Relaxed structures from a DFT study of Pb on C's site in SiC (F-43m)

They can include metastable forms and reference structures, such as a clean host or a free molecule. Learned potentials proposed many of the starting structures, and made any amorphous part.

A periodic cell (C35PbSi36, charge +2, net moment 2 μB), relaxed in DD-RSH-CAM:
72
Lattice="0 -4.3567 8.7134 8.7134 0 4.3567 -4.3567 8.7134 0" pbc="T T T"
Pb 1.092 1.146 1.088
C -1.159 3.34 1.088
Si -2.236 4.409 2.189
Si 0.048 6.476 2.177
Si 2.469 -0.295 2.463
Si -0.309 2.438 2.481
C 1.077 -1.138 3.326
C 3.323 1.101 3.314
C 1.097 3.333 3.323
C -1.093 5.447 3.278
C 3.264 5.439 3.263
C 1.093 7.615 3.263
C -1.182 1.086 3.371
Si 2.149 6.483 4.343
Si -0.01 0.012 4.386
Si 4.414 0.001 4.401
Si 2.18 2.197 4.37
Si 6.514 2.191 4.366
Si -0.007 4.389 4.406
Si 4.351 4.357 4.355
Si -2.175 6.492 4.415
C 3.282 -1.085 5.443
C 1.085 1.119 5.423
C 3.276 3.271 5.447
C 1.113 5.439 5.442
C 5.414 5.47 5.444
C 5.468 1.103 5.47
C -1.095 3.269 5.453
C -3.278 5.424 5.47
C 3.207 7.58 5.457
Si 0 -2.175 6.516
Si 2.189 0.056 6.484
Si -0.003 2.185 6.536
Si 4.361 2.195 6.54
Si -2.177 4.352 6.527
Si 2.189 4.351 6.539
Si 0.066 6.539 6.488
Si 4.34 6.524 6.54
Si 6.524 0.014 6.554
C -0.997 5.433 7.523
C 5.451 -1.085 7.62
C 1.088 -1.028 7.552
C -1.088 1.088 7.621
C 3.279 1.094 7.613
C -3.266 3.211 7.58
C 1.096 3.258 7.616
C 5.437 3.28 7.638
C 3.261 5.447 7.631
Si 2.486 -1.926 8.407
Si 6.536 -2.171 8.707
Si 0.004 0.015 8.709
Si 4.404 0.042 8.7
Si -2.185 2.151 8.714
Si 2.183 2.172 8.698
Si 0.02 4.353 8.688
Si 4.343 4.358 8.719
Si 6.48 2.192 8.776
C 5.426 -3.263 9.774
C 7.617 -1.091 9.806
C 3.34 -1.033 9.803
C 1.115 1.063 9.79
C 5.439 1.087 9.824
C -1.032 3.206 9.789
C 3.256 3.26 9.799
Si 2.129 4.351 10.836
Si 4.383 -2.173 10.881
Si 2.187 0 10.881
Si 6.536 -0.002 10.899
Si 4.334 2.131 10.855
C 7.565 -3.256 11.93
C 5.444 -1.086 11.983
Si 4.066 4.072 12.789

A periodic cell (C35PbSi36), relaxed in DD-RSH-CAM:
72
Lattice="0 -4.3567 8.7134 8.7134 0 4.3567 -4.3567 8.7134 0" pbc="T T T"
Pb 1.089 1.089 1.091
C -1.171 3.362 1.086
Si -2.231 4.414 2.187
Si 0.043 6.473 2.177
Si 2.426 -0.249 2.428
Si -0.239 2.442 2.423
C 3.358 1.091 3.348
C 1.1 3.359 3.342
C -1.092 5.442 3.288
C 3.263 5.435 3.261
C 1.093 7.604 3.264
C 1.086 -1.17 3.36
C -1.155 1.099 3.351
Si 0 0.008 4.369
Si 4.419 0.002 4.401
Si 2.191 2.2 4.355
Si 6.528 2.191 4.357
Si -0.004 4.39 4.413
Si 4.354 4.366 4.355
Si -2.178 6.491 4.42
Si 2.15 6.483 4.353
C 3.287 -1.086 5.45
C 1.092 1.126 5.411
C 3.28 3.277 5.45
C 5.412 5.479 5.449
C 3.185 7.551 5.449
C 5.484 1.101 5.475
C -1.096 3.272 5.457
C -3.278 5.415 5.484
C 1.094 5.439 5.458
Si -0.01 -2.178 6.526
Si 6.547 0.01 6.548
Si 2.187 0.056 6.477
Si -0.003 2.184 6.528
Si 4.372 2.195 6.537
Si -2.188 4.343 6.546
Si 2.183 4.354 6.542
Si 0.049 6.537 6.509
Si 4.338 6.538 6.547
C 1.087 -1.003 7.529
C -1.023 5.441 7.545
C 5.458 -1.081 7.619
C -1.09 1.092 7.614
C 3.282 1.099 7.606
C -3.279 3.177 7.553
C 1.09 3.257 7.616
C 5.437 3.285 7.638
C 3.259 5.444 7.636
Si 2.419 -1.924 8.464
Si 6.528 -2.174 8.71
Si 0 0.012 8.701
Si 4.408 0.04 8.698
Si -2.186 2.166 8.711
Si 2.179 2.165 8.697
Si -0.005 4.347 8.696
Si 4.342 4.356 8.727
Si 6.501 2.192 8.759
C 5.41 -3.269 9.768
C 7.616 -1.088 9.8
C 3.356 -1.013 9.798
C 1.119 1.053 9.791
C 5.449 1.09 9.799
C -1.011 3.176 9.799
C 3.249 3.253 9.792
Si 2.122 4.35 10.837
Si 4.369 -2.175 10.885
Si 2.194 -0.005 10.885
Si 6.534 0.004 10.889
Si 4.341 2.13 10.854
C 7.531 -3.267 11.895
C 5.445 -1.08 11.981
Si 4.104 4.115 12.824

A periodic cell (C35PbSi36, charge +1, net moment 1 μB), relaxed in DD-RSH-CAM:
72
Lattice="0 -4.3567 8.7134 8.7134 0 4.3567 -4.3567 8.7134 0" pbc="T T T"
Pb 1.132 1.115 1.13
C -1.18 3.366 1.079
Si -2.237 4.42 2.187
Si 0.055 6.471 2.177
Si 2.44 -0.284 2.442
Si -0.3 2.436 2.422
C 3.353 1.087 3.341
C 1.099 3.329 3.309
C -1.087 5.442 3.283
C 3.265 5.441 3.263
C 1.101 7.612 3.267
C 1.087 -1.176 3.366
C -1.169 1.094 3.36
Si 2.158 6.491 4.347
Si 0 0.008 4.375
Si 4.418 0.002 4.404
Si 2.19 2.193 4.354
Si 6.512 2.199 4.361
Si -0.001 4.383 4.398
Si 4.353 4.364 4.356
Si -2.175 6.485 4.423
C 3.287 -1.087 5.448
C 1.09 1.129 5.41
C 3.277 3.275 5.444
C 1.113 5.442 5.442
C 5.408 5.48 5.449
C 5.478 1.104 5.476
C -1.094 3.272 5.453
C -3.277 5.414 5.482
C 3.214 7.591 5.46
Si -0.004 -2.168 6.513
Si 2.187 0.064 6.471
Si -0.001 2.186 6.529
Si 4.366 2.196 6.538
Si -2.178 4.35 6.535
Si 2.188 4.353 6.538
Si 0.059 6.538 6.497
Si 6.532 0.019 6.558
Si 4.346 6.536 6.553
C 1.083 -0.998 7.519
C -1.009 5.437 7.531
C 5.453 -1.083 7.62
C -1.093 1.095 7.614
C 3.28 1.098 7.609
C -3.269 3.22 7.593
C 1.094 3.26 7.615
C 5.438 3.284 7.636
C 3.259 5.447 7.633
Si 2.425 -1.925 8.407
Si 6.53 -2.171 8.708
Si 0.002 0.019 8.701
Si 4.397 0.037 8.7
Si -2.178 2.161 8.724
Si 2.183 2.171 8.698
Si 0.005 4.346 8.695
Si 4.344 4.359 8.723
Si 6.49 2.193 8.767
C 5.418 -3.266 9.771
C 7.612 -1.085 9.799
C 3.336 -1.04 9.795
C 1.125 1.054 9.789
C 5.437 1.094 9.819
C -1.001 3.171 9.8
C 3.254 3.262 9.799
Si 2.125 4.355 10.837
Si 4.371 -2.183 10.884
Si 2.193 -0.005 10.875
Si 6.532 0.003 10.894
Si 4.337 2.14 10.862
C 7.549 -3.249 11.914
C 5.438 -1.081 11.978
Si 4.073 4.117 12.802

A periodic cell (C35PbSi36, charge -2), relaxed in DD-RSH-CAM:
72
Lattice="0 -4.3567 8.7134 8.7134 0 4.3567 -4.3567 8.7134 0" pbc="T T T"
Pb 1.082 1.074 1.081
C -1.173 3.358 1.081
Si -2.23 4.402 2.189
Si 0.036 6.48 2.183
Si 2.437 -0.272 2.437
Si -0.242 2.43 2.414
C 1.073 -1.173 3.35
C 3.346 1.093 3.344
C 1.096 3.351 3.331
C -1.096 5.438 3.279
C 3.259 5.429 3.256
C 1.087 7.605 3.259
C -1.156 1.093 3.353
Si 2.184 2.201 4.341
Si 6.531 2.192 4.347
Si 4.342 4.351 4.342
Si 2.149 6.487 4.336
Si -0.007 0.001 4.357
Si 4.404 -0.01 4.388
Si -0.013 4.376 4.395
Si -2.179 6.498 4.401
C 3.274 -1.091 5.445
C 1.088 1.121 5.413
C 3.27 3.269 5.446
C 1.087 5.436 5.447
C 5.403 5.47 5.445
C 3.182 7.542 5.448
C 5.481 1.095 5.471
C -1.099 3.267 5.453
C -3.281 5.41 5.474
Si -0.015 -2.178 6.528
Si 2.183 0.041 6.488
Si -0.013 2.186 6.533
Si 4.363 2.195 6.537
Si -2.189 4.334 6.547
Si 2.178 4.346 6.541
Si 0.04 6.543 6.504
Si 4.329 6.54 6.545
Si 6.552 0.001 6.551
C 1.076 -1.016 7.531
C -3.279 3.172 7.549
C -1.032 5.437 7.53
C 5.453 -1.087 7.611
C -1.095 1.083 7.611
C 3.273 1.097 7.603
C 1.083 3.256 7.614
C 5.435 3.274 7.631
C 3.254 5.437 7.63
Si 2.417 -1.931 8.456
Si 6.523 -2.172 8.698
Si -0.006 -0.002 8.695
Si 4.395 0.03 8.686
Si -2.19 2.166 8.701
Si 2.176 2.174 8.687
Si -0.025 4.339 8.684
Si 4.336 4.345 8.711
Si 6.499 2.191 8.752
C 5.4 -3.274 9.762
C 7.613 -1.094 9.794
C 3.349 -1.017 9.792
C 1.118 1.052 9.788
C 5.442 1.084 9.794
C -1.02 3.165 9.788
C 3.248 3.251 9.784
Si 2.122 4.34 10.839
Si 4.356 -2.173 10.887
Si 2.193 -0.019 10.883
Si 6.533 -0.011 10.892
Si 4.332 2.133 10.856
C 7.53 -3.267 11.887
C 5.441 -1.09 11.977
Si 4.085 4.095 12.805

A periodic cell (C35PbSi36, charge -1, net moment 1 μB), relaxed in DD-RSH-CAM:
72
Lattice="0 -4.3567 8.7134 8.7134 0 4.3567 -4.3567 8.7134 0" pbc="T T T"
Pb 1.092 1.098 1.091
C -1.169 3.363 1.085
Si -2.228 4.411 2.189
Si 0.044 6.48 2.182
Si 2.437 -0.26 2.439
Si -0.238 2.442 2.423
C 1.101 3.361 3.34
C -1.091 5.444 3.284
C 3.264 5.436 3.262
C 1.092 7.609 3.265
C 1.083 -1.17 3.359
C -1.15 1.098 3.354
C 3.356 1.095 3.351
Si 2.189 2.204 4.35
Si 2.15 6.487 4.347
Si 0.001 0.007 4.367
Si 4.415 -0.001 4.401
Si 6.532 2.192 4.356
Si -0.006 4.388 4.407
Si 4.351 4.361 4.351
Si -2.177 6.494 4.414
C 1.093 1.128 5.415
C 3.281 -1.086 5.45
C 5.486 1.1 5.479
C -1.095 3.272 5.457
C 3.278 3.275 5.451
C -3.277 5.412 5.481
C 1.092 5.441 5.456
C 5.409 5.477 5.45
C 3.184 7.549 5.45
Si -0.008 -2.177 6.529
Si 2.186 0.052 6.485
Si -0.006 2.188 6.534
Si 4.369 2.196 6.541
Si -2.186 4.339 6.549
Si 2.183 4.353 6.544
Si 0.046 6.542 6.509
Si 4.336 6.543 6.548
Si 6.553 0.008 6.554
C 1.083 -1.006 7.533
C -1.028 5.442 7.54
C 5.457 -1.082 7.617
C -1.09 1.09 7.616
C 3.279 1.099 7.609
C -3.277 3.175 7.554
C 1.089 3.261 7.618
C 5.441 3.28 7.636
C 3.26 5.443 7.635
Si 2.421 -1.922 8.463
Si 6.529 -2.17 8.706
Si 0.001 0.009 8.703
Si 4.405 0.038 8.695
Si -2.186 2.168 8.71
Si 2.181 2.174 8.695
Si -0.014 4.347 8.692
Si 4.343 4.351 8.719
Si 6.504 2.192 8.758
C 5.407 -3.268 9.766
C 7.618 -1.089 9.8
C 3.357 -1.012 9.798
C 1.124 1.056 9.792
C 5.45 1.088 9.799
C -1.012 3.173 9.797
C 3.253 3.255 9.792
Si 2.123 4.349 10.839
Si 4.366 -2.173 10.889
Si 2.198 -0.008 10.886
Si 6.537 -0.001 10.894
Si 4.34 2.132 10.856
C 7.532 -3.264 11.892
C 5.446 -1.084 11.982
Si 4.093 4.105 12.813

A periodic cell (C35PbSi36, charge +6), relaxed in DD-RSH-CAM:
72
Lattice="0 -4.3567 8.7134 8.7134 0 4.3567 -4.3567 8.7134 0" pbc="T T T"
Pb 1.078 1.123 1.084
C -1.1 3.286 1.067
Si -2.253 4.416 2.199
Si 0.055 6.474 2.182
Si 2.553 -0.374 2.55
Si -0.4 2.577 2.572
C 1.069 -1.103 3.282
C -1.102 1.079 3.289
C 3.284 1.108 3.282
C 1.11 3.284 3.279
C -1.089 5.444 3.273
C 3.265 5.434 3.262
C 1.09 7.618 3.266
Si 2.135 6.466 4.336
Si 0.003 0.009 4.401
Si 4.42 -0.005 4.41
Si 2.179 2.184 4.396
Si 6.496 2.179 4.361
Si 4.35 4.338 4.352
Si -0.018 4.398 4.424
Si -2.173 6.481 4.421
C 3.275 -1.089 5.447
C 1.072 1.113 5.442
C 3.27 3.266 5.445
C 5.424 5.449 5.43
C 5.453 1.106 5.463
C -1.095 3.271 5.457
C -3.283 5.43 5.453
C 1.114 5.43 5.457
C 3.251 7.613 5.458
Si -0.003 -2.182 6.495
Si 6.51 0.016 6.531
Si 2.199 0.076 6.477
Si 4.353 2.195 6.535
Si -2.194 4.36 6.511
Si 4.351 6.5 6.531
Si 0.073 6.554 6.491
Si -0.005 2.188 6.555
Si 2.199 4.341 6.55
C 1.066 -1.075 7.608
C 5.456 -1.084 7.622
C -1.091 1.09 7.626
C 3.275 1.089 7.623
C -3.255 3.249 7.612
C 1.089 3.269 7.623
C 5.445 3.269 7.633
C -1.074 5.435 7.605
C 3.269 5.448 7.623
Si 2.569 -1.782 8.318
Si 6.555 -2.172 8.706
Si 0.004 0.043 8.713
Si 4.416 0.053 8.688
Si -2.186 2.136 8.716
Si 2.178 2.185 8.697
Si 0.04 4.361 8.707
Si 4.339 4.359 8.709
Si 6.476 2.206 8.782
C 5.444 -3.252 9.78
C 3.283 -1.081 9.824
C 7.625 -1.087 9.802
C 1.107 1.082 9.786
C 5.458 1.073 9.828
C -1.074 3.251 9.779
C 3.266 3.26 9.8
Si 4.327 2.115 10.834
Si 2.126 4.341 10.821
Si 4.403 -2.182 10.887
Si 2.175 0.024 10.877
Si 6.55 -0.016 10.911
C 7.603 -3.246 11.965
C 5.446 -1.093 11.982
Si 3.977 3.981 12.687

A periodic cell (C35PbSi36, charge +5, net moment 1 μB), relaxed in DD-RSH-CAM:
72
Lattice="0 -4.3567 8.7134 8.7134 0 4.3567 -4.3567 8.7134 0" pbc="T T T"
Pb 1.088 1.18 1.091
C -1.125 3.305 1.08
Si -2.247 4.409 2.196
Si 0.055 6.474 2.18
Si 2.537 -0.366 2.529
Si -0.388 2.508 2.556
C 1.066 -1.099 3.284
C -1.165 1.077 3.347
C 3.279 1.108 3.273
C 1.103 3.294 3.292
C -1.092 5.449 3.272
C 3.264 5.436 3.262
C 1.092 7.62 3.263
Si 2.141 6.473 4.333
Si -0.01 0.013 4.4
Si 4.416 -0.004 4.406
Si 2.175 2.186 4.391
Si 6.5 2.186 4.367
Si 4.35 4.342 4.353
Si -0.015 4.391 4.412
Si -2.17 6.486 4.418
C 3.278 -1.086 5.442
C 1.074 1.111 5.439
C 3.27 3.265 5.443
C 1.124 5.433 5.441
C 5.421 5.454 5.433
C 5.452 1.107 5.463
C -1.096 3.268 5.454
C -3.281 5.432 5.456
C 3.246 7.615 5.462
Si 0.002 -2.177 6.502
Si 6.507 0.018 6.545
Si 2.196 0.066 6.484
Si -0.005 2.187 6.55
Si 4.353 2.195 6.538
Si 2.198 4.344 6.543
Si -2.179 4.362 6.511
Si 0.079 6.545 6.481
Si 4.349 6.506 6.531
C -1.014 5.43 7.547
C 1.078 -1.064 7.593
C 5.453 -1.087 7.621
C -1.091 1.089 7.627
C 3.276 1.091 7.621
C -3.252 3.252 7.611
C 1.095 3.264 7.619
C 5.439 3.272 7.637
C 3.267 5.45 7.623
Si 2.56 -1.851 8.331
Si 6.551 -2.17 8.705
Si 0.003 0.03 8.713
Si 4.406 0.045 8.692
Si -2.186 2.14 8.717
Si 2.181 2.181 8.697
Si 0.042 4.36 8.695
Si 4.341 4.361 8.711
Si 6.468 2.197 8.786
C 5.444 -3.254 9.781
C 3.3 -1.069 9.816
C 7.622 -1.09 9.807
C 1.108 1.075 9.787
C 5.441 1.076 9.839
C -1.065 3.247 9.777
C 3.263 3.263 9.801
Si 4.324 2.121 10.843
Si 2.13 4.345 10.826
Si 4.399 -2.178 10.883
Si 2.177 0.013 10.878
Si 6.543 -0.012 10.91
C 7.608 -3.245 11.972
C 5.444 -1.093 11.983
Si 4.001 3.999 12.716

A periodic cell (C35PbSi36, charge +2), relaxed in DD-RSH-CAM:
72
Lattice="0 -4.3567 8.7134 8.7134 0 4.3567 -4.3567 8.7134 0" pbc="T T T"
C -1.188 3.362 1.074
Pb 1.182 1.134 1.162
Si -2.243 4.418 2.19
Si 0.064 6.46 2.177
Si -0.359 2.421 2.421
Si 2.457 -0.313 2.46
C 3.356 1.078 3.343
C 1.103 3.282 3.273
C -1.084 5.434 3.281
C 3.266 5.434 3.263
C 1.108 7.61 3.269
C 1.089 -1.183 3.371
C -1.182 1.084 3.373
Si 2.162 6.485 4.337
Si 0 0.002 4.381
Si 4.421 -0.004 4.409
Si 2.193 2.177 4.357
Si 6.498 2.201 4.365
Si -0.003 4.364 4.383
Si 4.352 4.354 4.359
Si -2.172 6.476 4.427
C 3.29 -1.095 5.448
C 1.088 1.124 5.41
C 3.275 3.266 5.441
C 1.132 5.433 5.428
C 5.406 5.475 5.448
C 5.475 1.1 5.477
C -1.095 3.265 5.454
C -3.277 5.41 5.483
C 3.25 7.628 5.472
Si 0 -2.164 6.502
Si 2.189 0.064 6.466
Si 0 2.181 6.532
Si 4.362 2.191 6.539
Si 2.195 4.344 6.538
Si -2.17 4.356 6.528
Si 0.068 6.532 6.487
Si 6.519 0.022 6.566
Si 4.357 6.529 6.561
C 1.08 -1.001 7.513
C -0.993 5.427 7.521
C 5.452 -1.089 7.62
C -1.097 1.094 7.616
C 3.279 1.091 7.611
C -3.26 3.268 7.642
C 1.098 3.255 7.615
C 5.434 3.279 7.638
C 3.259 5.446 7.63
Si 2.43 -1.934 8.358
Si 6.533 -2.173 8.707
Si 0 0.017 8.698
Si 4.386 0.026 8.7
Si -2.171 2.154 8.74
Si 2.183 2.165 8.697
Si 0.014 4.338 8.697
Si 4.345 4.36 8.721
Si 6.479 2.192 8.776
C 5.424 -3.266 9.774
C 3.316 -1.073 9.795
C 7.609 -1.087 9.8
C 1.127 1.047 9.786
C 5.425 1.093 9.839
C -0.993 3.165 9.804
C 3.255 3.263 9.802
Si 2.122 4.35 10.832
Si 4.373 -2.194 10.887
Si 2.189 -0.016 10.865
Si 6.531 -0.003 10.901
Si 4.323 2.14 10.866
C 7.562 -3.237 11.929
C 5.432 -1.086 11.976
Si 4.021 4.098 12.764

A periodic cell (C35PbSi36, charge +4), relaxed in DD-RSH-CAM:
72
Lattice="0 -4.3567 8.7134 8.7134 0 4.3567 -4.3567 8.7134 0" pbc="T T T"
Pb 1.091 1.217 1.095
C -1.149 3.324 1.09
Si -2.242 4.406 2.193
Si 0.054 6.473 2.18
Si 2.528 -0.355 2.51
Si -0.368 2.437 2.527
C 1.067 -1.095 3.282
C 3.278 1.11 3.27
C 1.096 3.306 3.304
C 3.264 5.437 3.262
C -1.094 5.451 3.273
C 1.093 7.621 3.261
C -1.208 1.075 3.387
Si 2.147 6.477 4.329
Si -0.021 0.017 4.397
Si 4.413 -0.006 4.404
Si 2.169 2.192 4.385
Si 6.505 2.195 4.373
Si 4.351 4.347 4.355
Si -0.011 4.386 4.402
Si -2.165 6.492 4.415
C 3.28 -1.084 5.441
C 1.077 1.109 5.434
C 3.273 3.265 5.443
C 1.132 5.437 5.429
C 5.418 5.463 5.437
C 5.452 1.107 5.461
C -1.096 3.266 5.452
C -3.277 5.436 5.457
C 3.24 7.616 5.463
Si 0.007 -2.171 6.51
Si 2.192 0.057 6.493
Si -0.004 2.185 6.543
Si 4.354 2.196 6.542
Si 2.197 4.347 6.538
Si -2.166 4.364 6.512
Si 0.084 6.538 6.475
Si 4.345 6.513 6.532
Si 6.506 0.019 6.556
C -0.972 5.425 7.509
C 1.086 -1.055 7.582
C 5.449 -1.087 7.62
C -1.088 1.087 7.626
C 3.278 1.092 7.619
C -3.252 3.254 7.611
C 1.1 3.259 7.616
C 5.434 3.277 7.639
C 3.265 5.452 7.625
Si 2.542 -1.926 8.361
Si 6.546 -2.168 8.704
Si 0.002 0.018 8.715
Si 4.398 0.042 8.698
Si -2.184 2.141 8.716
Si 2.184 2.176 8.696
Si 0.042 4.358 8.685
Si 4.343 4.363 8.711
Si 6.461 2.193 8.79
C 5.443 -3.256 9.782
C 3.319 -1.055 9.81
C 7.62 -1.093 9.811
C 1.108 1.072 9.787
C 5.429 1.083 9.847
C -1.055 3.238 9.778
C 3.261 3.266 9.8
Si 4.319 2.127 10.85
Si 2.133 4.345 10.831
Si 4.394 -2.171 10.878
Si 2.177 0.002 10.879
Si 6.538 -0.007 10.907
C 7.609 -3.242 11.974
C 5.444 -1.093 11.985
Si 4.017 4.016 12.736

A periodic cell (C35PbSi36, charge +3, net moment 1 μB), relaxed in DD-RSH-CAM:
72
Lattice="0 -4.3567 8.7134 8.7134 0 4.3567 -4.3567 8.7134 0" pbc="T T T"
Pb 1.145 1.181 1.126
C -1.171 3.344 1.082
Si -2.242 4.411 2.191
Si 0.059 6.466 2.177
Si 2.481 -0.336 2.467
Si -0.362 2.432 2.474
C 1.077 -1.146 3.33
C 3.311 1.091 3.3
C 1.098 3.298 3.293
C -1.089 5.443 3.277
C 3.266 5.436 3.264
C 1.101 7.615 3.265
C -1.196 1.079 3.378
Si 2.153 6.48 4.335
Si -0.012 0.007 4.389
Si 4.411 -0.005 4.401
Si 2.178 2.184 4.37
Si 6.502 2.196 4.371
Si 4.352 4.348 4.357
Si -0.007 4.377 4.394
Si -2.171 6.485 4.419
C 3.284 -1.09 5.444
C 1.082 1.115 5.421
C 3.274 3.263 5.442
C 1.131 5.436 5.431
C 5.411 5.468 5.442
C 5.46 1.101 5.466
C -1.095 3.265 5.453
C -3.276 5.421 5.47
C 3.248 7.623 5.469
Si 0.007 -2.171 6.508
Si 2.189 0.058 6.48
Si -0.002 2.181 6.537
Si 4.358 2.192 6.54
Si 2.196 4.343 6.538
Si -2.167 4.359 6.52
Si 0.074 6.535 6.482
Si 4.35 6.517 6.547
Si 6.511 0.02 6.56
C 1.085 -1.029 7.546
C -0.984 5.425 7.518
C 5.45 -1.09 7.62
C -1.091 1.086 7.62
C 3.279 1.09 7.615
C -3.252 3.257 7.627
C 1.1 3.254 7.615
C 5.435 3.276 7.638
C 3.262 5.446 7.628
Si 2.483 -1.934 8.366
Si 6.54 -2.173 8.705
Si 0.003 0.014 8.707
Si 4.393 0.032 8.7
Si -2.176 2.143 8.726
Si 2.184 2.168 8.697
Si 0.03 4.346 8.69
Si 4.345 4.359 8.717
Si 6.471 2.191 8.783
C 5.436 -3.263 9.779
C 3.319 -1.063 9.803
C 7.615 -1.094 9.807
C 1.119 1.057 9.787
C 5.429 1.086 9.842
C -1.018 3.193 9.788
C 3.26 3.262 9.802
Si 2.131 4.346 10.834
Si 4.384 -2.183 10.881
Si 2.183 -0.007 10.873
Si 6.535 -0.009 10.904
Si 4.323 2.13 10.857
C 7.594 -3.243 11.96
C 5.439 -1.093 11.981
Si 4.026 4.047 12.75
